Relaxed structures: LiGaO2

In LiGaO2, every Li atom was replaced by Na or Cu. Each began in the structure of LiGaO2, and the atoms and the lattice relaxed within its symmetry.

NaGaO2 (Pna21), relaxed in PBEsol:
{"group": "Pna2_1", "cell": {"a": 5.533, "b": 7.187, "c": 5.309}, "sites": [["Ga", "4a", 0.0631, 0.1262, 0.0059], ["Na", "4a", 0.0688, 0.6223, 0.9915], ["O", "4a", 0.0399, 0.0895, 0.3512], ["O", "4a", 0.1133, 0.6627, 0.4246]]}
